Computed properties of Ge5SiC (Imm2)

The starting structure is that of Ge (Fd-3m), with 1/7 of the Ge replaced by Si and 1/7 of the Ge replaced by C in one ordered arrangement.

Structure relaxed by r2SCAN in our DFT code. Relaxed separately: PBEsol (our DFT code) and the machine-learned potential MACE-MPA-0.

Computing times, on virtual CPUs of a shared AMD EPYC server
Method | k-points | One run
r2SCAN (our DFT code) | 8×8×8 | 3.1 min on 2 CPUs
r2SCAN (VASP) | 8×8×8 | not given
PBEsol (our DFT code) | 8×8×8 | 1.8 min on 2 CPUs
r2SCAN+SOC (our DFT code) | 8×8×8 | 2.3 min on 16 CPUs
HSE06 (our DFT code) | 8×8×8 | 2 min on 16 CPUs
MACE-MPA-0 | n/a | under 1 s on 1 CPU
One run is the wall time to compute the 14-atom cell from scratch, at fixed geometry with those k-points, plus any analysis of its bands, orbitals and charges, which differs between methods.

The formation energy's elemental references include diamond-cubic C. The hardness isn't simulated, but is estimated as 0.151 times the shear modulus, by Teter's empirical rule. In tests on known covalent crystals, that was typically within 20% of the measured hardness, and at times 50% off. It leaves out the hardening of real samples by alloying, dopants and other defects. The density of states is a broadened average over interpolated bands, and can be 20% or more from the value at the Fermi level itself.

The crystal is orthorhombic (Imm2). Its primitive cell in extended XYZ format, in Å:
14
Lattice="0 -3.7417 0 -3.7495 0 0 1.8748 -1.8708 -18.727" pbc="T T T"
C -1.875 -3.742 -12.383
C 0 -3.742 -15.799
Si 0 -1.871 -14.848
Si -1.875 -3.742 -16.754
Ge -1.875 -1.871 -18.179
Ge -1.875 -3.742 -0.925
Ge -1.875 -1.871 -2.417
Ge 0 -1.871 -3.896
Ge 0 -3.742 -5.394
Ge -1.875 -3.742 -6.873
Ge -1.875 -1.871 -8.372
Ge 0 -1.871 -9.84
Ge 0 -3.742 -11.34
Ge -1.875 -1.871 -13.432

Formation energy (eV/atom): r2SCAN gives 0.320, PBEsol gives 0.314, MACE-MPA-0 gives 0.288
Bulk modulus (GPa): PBEsol gives 89, MACE-MPA-0 gives 79
Vickers hardness estimate (GPa): PBEsol gives 8.2, MACE-MPA-0 gives 5.0
Density of states within 0.4 eV of E_F (states/eV per atom): r2SCAN gives 0.08, PBEsol gives 0.12

At 0 K, PBEsol finds no imaginary vibration at the zone centre. In r2SCAN it is unstable against its elements.